Crystal record: RhPd4Ni4 (I4/mmm)

The starting structure is a calculated one from the Alexandria database (agm006049460).

How was it computed?
We optimised the atoms and lattice with plane-wave PBEsol, keeping the symmetry. For comparison we relaxed it with the machine-learned potential MACE-MPA-0 and r2SCAN.

Computing times, on virtual CPUs of a shared AMD EPYC server
Method | k-points | One run
PBEsol | 10×10×10 | 1.8 min on 1 CPU
r2SCAN | 10×10×10 | 71 s on 2 CPUs
MACE-MPA-0 | n/a | under 1 s on 1 CPU
PBEsol+DMFT (w2dynamics) | 10×10×10 | not given
One run is the wall time to compute the 9-atom cell from scratch, at fixed geometry with those k-points, plus any analysis of its bands, orbitals and charges, which differs between methods. DMFT's k-points and times are for primitive cells, which can have fewer atoms, and one run covers its bands and all the iterations of its loop.

The density of states is a broadened average over interpolated bands, and can be 20% or more from the value at the Fermi level itself. Bulk RhPd4Ni4 was computed with parallel spins. At its relaxed geometry under PBEsol, the lower of two antiparallel starts ends about 40 meV per magnetic atom higher, and no other order was tried.

Where are the atoms?
The crystal is tetragonal (I4/mmm). Its primitive cell in fractional coordinates:
a, b, c = 5.9, 5.9, 5.9 Å; α, β, γ = 95.51°, 95.51°, 143.88°
Ni 0.3371 0.3371 0.6743
Ni 0.6629 0.6629 0.3257
Ni 0.3371 0.6629 0
Ni 0.6629 0.3371 0
Rh 0 0 0
Pd 0 0.3252 0.3252
Pd 0 0.6748 0.6748
Pd 0.3252 0 0.3252
Pd 0.6748 0 0.6748

What is known of its stability?
At 0 K, PBEsol finds no imaginary vibration at the zone centre. In PBEsol it is unstable against its elements.

What does the calculation predict?
Property | PBEsol | MACE-MPA-0 | r2SCAN
Formation energy (eV/atom) | 0.055 | 0.039 | 0.029
Spin moment per atom (μB) | 0.60 | n/a | 0.68
Volume per atom (Å³) | 12.79 | 13.43 | 13.08
Bulk modulus (GPa) | 214 | 183 | 196
Density of states at E_F (states/eV per atom) | 1.41 | n/a | 0.99
Shear modulus (GPa) | 86 | 73 | 74

It has no band gap in PBEsol, and the states at the Fermi level are mainly Ni d and Pd d. Dynamical mean-field theory (PBEsol+DMFT in w2dynamics; U = 8.5 eV and J = 0.93 eV on Ni d; U = 5.1 eV and J = 0.7 eV on Pd d; U = 4.5 eV and J = 0.67 eV on Rh d) describes the paramagnet at 600 K. Such results depend on U and J. The paramagnet is a Fermi liquid. It has a mass enhancement of 2.0 and no large unscreened d moment.